Relaxed structures: Cr2GaC

In Cr2GaC, one Cr atom in 16 was replaced by Be, Ca or Y. All runs used one cell of 32 atoms, in which the atoms and the lattice relaxed.

Cr2GaC (P63/mmc), relaxed in r2SCAN+rVV10:
{"group": "P6_3/mmc", "cell": {"a": 2.838, "c": 12.387}, "sites": [["C", "2a", 0, 0, 0], ["Cr", "4f", "1/3", "2/3", 0.5854], ["Ga", "2c", "1/3", "2/3", 0.25]]}

Cr2GaC (P63/mmc), relaxed in HISS:
{"group": "P6_3/mmc", "cell": {"a": 2.811, "c": 12.255}, "sites": [["C", "2a", 0, 0, 0], ["Cr", "4f", "1/3", "2/3", 0.0848], ["Ga", "2d", "1/3", "2/3", 0.75]]}

Be substituting for Cr in Cr2GaC (P63/mmc), 1 in 16, spin-polarized, relaxed in r2SCAN (doubtful):
{"group": "P3m1", "cell": {"a": 5.75, "c": 12.602}, "sites": [["Be", "1a", 0, 0, 0.5642], ["C", "1b", "1/3", "2/3", 0.0015], ["C", "1b", "1/3", "2/3", 0.503], ["C", "3d", 0.3326, 0.1663, 0], ["C", "3d", 0.3329, 0.1665, 0.5013], ["Cr", "1a", 0, 0, 0.9102], ["Cr", "1c", "2/3", "1/3", 0.0908], ["Cr", "1c", "2/3", "1/3", 0.4106], ["Cr", "3d", 0.0012, 0.5006, 0.9164], ["Cr", "3d", 0.1654, 0.3308, 0.4176], ["Cr", "3d", 0.1663, 0.3327, 0.0853], ["Cr", "3d", 0.5016, 0.0032, 0.5852], ["Ga", "1a", 0, 0, 0.251], ["Ga", "1c", "2/3", "1/3", 0.7492], ["Ga", "3d", 0.0058, 0.5029, 0.2511], ["Ga", "3d", 0.167, 0.3341, 0.7495]]}

Be substituting for Cr in Cr2GaC (P63/mmc), 1 in 16, spin-polarized, relaxed in PBEsol:
{"group": "P3m1", "cell": {"a": 5.667, "c": 12.365}, "sites": [["Be", "1a", 0, 0, 0.5691], ["C", "1b", "1/3", "2/3", 0.0005], ["C", "1b", "1/3", "2/3", 0.5017], ["C", "3d", 0.3304, 0.1652, 0.5016], ["C", "3d", 0.3329, 0.1664, 0.0002], ["Cr", "1a", 0, 0, 0.9139], ["Cr", "1c", "2/3", "1/3", 0.0854], ["Cr", "1c", "2/3", "1/3", 0.4173], ["Cr", "3d", 0.1644, 0.3288, 0.4162], ["Cr", "3d", 0.1666, 0.3332, 0.0853], ["Cr", "3d", 0.5002, 0.0004, 0.9159], ["Cr", "3d", 0.5037, 0.0073, 0.5838], ["Ga", "1a", 0, 0, 0.2507], ["Ga", "1c", "2/3", "1/3", 0.7494], ["Ga", "3d", 0.1659, 0.3317, 0.7508], ["Ga", "3d", 0.5002, 0.0003, 0.2502]]}

Be substituting for Cr in Cr2GaC (P63/mmc), 1 in 16, spin-polarized, relaxed in r2SCAN+rVV10 (doubtful):
{"group": "P3m1", "cell": {"a": 5.775, "c": 12.584}, "sites": [["Be", "1a", 0, 0, 0.5632], ["C", "1b", "1/3", "2/3", 0.5037], ["C", "1b", "1/3", "2/3", 0.9992], ["C", "3d", 0.3372, 0.1686, 0.4985], ["C", "3d", 0.3388, 0.1694, 0.003], ["Cr", "1a", 0, 0, 0.9118], ["Cr", "1c", "2/3", "1/3", 0.0933], ["Cr", "1c", "2/3", "1/3", 0.4113], ["Cr", "3d", 0.1667, 0.3334, 0.4177], ["Cr", "3d", 0.167, 0.334, 0.0831], ["Cr", "3d", 0.5009, 0.0017, 0.9144], ["Cr", "3d", 0.5011, 0.0022, 0.5883], ["Ga", "1a", 0, 0, 0.2501], ["Ga", "1c", "2/3", "1/3", 0.7501], ["Ga", "3d", 0.0086, 0.5043, 0.2512], ["Ga", "3d", 0.1656, 0.3312, 0.7495]]}

Ca substituting for Cr in Cr2GaC (P63/mmc), 1 in 16, spin-polarized, relaxed in r2SCAN (doubtful):
{"group": "P3m1", "cell": {"a": 5.863, "c": 12.754}, "sites": [["C", "1b", "1/3", "2/3", 0.0043], ["C", "1b", "1/3", "2/3", 0.4988], ["C", "3d", 0.3384, 0.1692, 0.0054], ["C", "3d", 0.3478, 0.1739, 0.4886], ["Ca", "1a", 0, 0, 0.6059], ["Cr", "1a", 0, 0, 0.9109], ["Cr", "1c", "2/3", "1/3", 0.098], ["Cr", "1c", "2/3", "1/3", 0.3975], ["Cr", "3d", 0.1646, 0.3292, 0.0834], ["Cr", "3d", 0.1659, 0.3318, 0.4131], ["Cr", "3d", 0.5014, 0.0028, 0.9213], ["Cr", "3d", 0.5026, 0.0053, 0.5773], ["Ga", "1a", 0, 0, 0.2476], ["Ga", "1c", "2/3", "1/3", 0.7448], ["Ga", "3d", 0.0212, 0.5106, 0.2484], ["Ga", "3d", 0.1829, 0.3657, 0.76]]}

Ca substituting for Cr in Cr2GaC (P63/mmc), 1 in 16, spin-polarized, relaxed in PBEsol (doubtful):
{"group": "P3m1", "cell": {"a": 5.748, "c": 12.558}, "sites": [["C", "1b", "1/3", "2/3", 0.0053], ["C", "1b", "1/3", "2/3", 0.4977], ["C", "3d", 0.3311, 0.1655, 0.0024], ["C", "3d", 0.3417, 0.1708, 0.4891], ["Ca", "1a", 0, 0, 0.6076], ["Cr", "1a", 0, 0, 0.9157], ["Cr", "1c", "2/3", "1/3", 0.0861], ["Cr", "1c", "2/3", "1/3", 0.4057], ["Cr", "3d", 0.0004, 0.5002, 0.9233], ["Cr", "3d", 0.1654, 0.3308, 0.0855], ["Cr", "3d", 0.1665, 0.333, 0.4105], ["Cr", "3d", 0.5046, 0.0093, 0.5748], ["Ga", "1a", 0, 0, 0.2485], ["Ga", "1c", "2/3", "1/3", 0.7461], ["Ga", "3d", 0.0022, 0.5011, 0.2466], ["Ga", "3d", 0.1803, 0.3606, 0.7637]]}

Ca substituting for Cr in Cr2GaC (P63/mmc), 1 in 16, spin-polarized, relaxed in r2SCAN+rVV10 (doubtful):
{"group": "P3m1", "cell": {"a": 5.89, "c": 12.719}, "sites": [["C", "1b", "1/3", "2/3", 0.0033], ["C", "1b", "1/3", "2/3", 0.5002], ["C", "3d", 0.3323, 0.1661, 0.0011], ["C", "3d", 0.35, 0.175, 0.4875], ["Ca", "1a", 0, 0, 0.6064], ["Cr", "1a", 0, 0, 0.9099], ["Cr", "1c", "2/3", "1/3", 0.0888], ["Cr", "1c", "2/3", "1/3", 0.4016], ["Cr", "3d", 0.1653, 0.3307, 0.0852], ["Cr", "3d", 0.1675, 0.3351, 0.4141], ["Cr", "3d", 0.501, 0.002, 0.9202], ["Cr", "3d", 0.5024, 0.0047, 0.5813], ["Ga", "1a", 0, 0, 0.2497], ["Ga", "1c", "2/3", "1/3", 0.7481], ["Ga", "3d", 0.0086, 0.5043, 0.2477], ["Ga", "3d", 0.1847, 0.3694, 0.7602]]}

Y substituting for Cr in Cr2GaC (P63/mmc), 1 in 16, spin-polarized, relaxed in r2SCAN (doubtful):
{"group": "P3m1", "cell": {"a": 5.883, "c": 12.756}, "sites": [["C", "1b", "1/3", "2/3", 0.005], ["C", "1b", "1/3", "2/3", 0.4978], ["C", "3d", 0.3377, 0.1688, 0.0051], ["C", "3d", 0.3482, 0.1741, 0.488], ["Cr", "1a", 0, 0, 0.9097], ["Cr", "1c", "2/3", "1/3", 0.0973], ["Cr", "1c", "2/3", "1/3", 0.3993], ["Cr", "3d", 0.1645, 0.3289, 0.0834], ["Cr", "3d", 0.1673, 0.3346, 0.4122], ["Cr", "3d", 0.5009, 0.0018, 0.9221], ["Cr", "3d", 0.5016, 0.0031, 0.578], ["Ga", "1a", 0, 0, 0.2468], ["Ga", "1c", "2/3", "1/3", 0.7456], ["Ga", "3d", 0.0206, 0.5103, 0.2478], ["Ga", "3d", 0.1844, 0.3689, 0.7614], ["Y", "1a", 0, 0, 0.6042]]}

Y substituting for Cr in Cr2GaC (P63/mmc), 1 in 16, spin-polarized, relaxed in PBEsol (doubtful):
{"group": "P3m1", "cell": {"a": 5.769, "c": 12.563}, "sites": [["C", "1b", "1/3", "2/3", 0.0062], ["C", "1b", "1/3", "2/3", 0.497], ["C", "3d", 0.3311, 0.1656, 0.0026], ["C", "3d", 0.3437, 0.1718, 0.4872], ["Cr", "1a", 0, 0, 0.9155], ["Cr", "1c", "2/3", "1/3", 0.0861], ["Cr", "1c", "2/3", "1/3", 0.4056], ["Cr", "3d", 0.0012, 0.5006, 0.9246], ["Cr", "3d", 0.165, 0.33, 0.0856], ["Cr", "3d", 0.1678, 0.3355, 0.4095], ["Cr", "3d", 0.5031, 0.0063, 0.5754], ["Ga", "1a", 0, 0, 0.2482], ["Ga", "1c", "2/3", "1/3", 0.7472], ["Ga", "3d", 0.0023, 0.5012, 0.2463], ["Ga", "3d", 0.1816, 0.3632, 0.7653], ["Y", "1a", 0, 0, 0.6049]]}

Y substituting for Cr in Cr2GaC (P63/mmc), 1 in 16, spin-polarized, relaxed in r2SCAN+rVV10 (doubtful):
{"group": "P3m1", "cell": {"a": 5.909, "c": 12.711}, "sites": [["C", "1b", "1/3", "2/3", 0.0043], ["C", "1b", "1/3", "2/3", 0.4993], ["C", "3d", 0.332, 0.166, 0.0006], ["C", "3d", 0.3499, 0.175, 0.4873], ["Cr", "1a", 0, 0, 0.9093], ["Cr", "1c", "2/3", "1/3", 0.0879], ["Cr", "1c", "2/3", "1/3", 0.4028], ["Cr", "3d", 0.1646, 0.3292, 0.0851], ["Cr", "3d", 0.1679, 0.3359, 0.4133], ["Cr", "3d", 0.5009, 0.0017, 0.921], ["Cr", "3d", 0.5013, 0.0026, 0.5814], ["Ga", "1a", 0, 0, 0.249], ["Ga", "1c", "2/3", "1/3", 0.7483], ["Ga", "3d", 0.0074, 0.5037, 0.2473], ["Ga", "3d", 0.1855, 0.3709, 0.7619], ["Y", "1a", 0, 0, 0.6054]]}
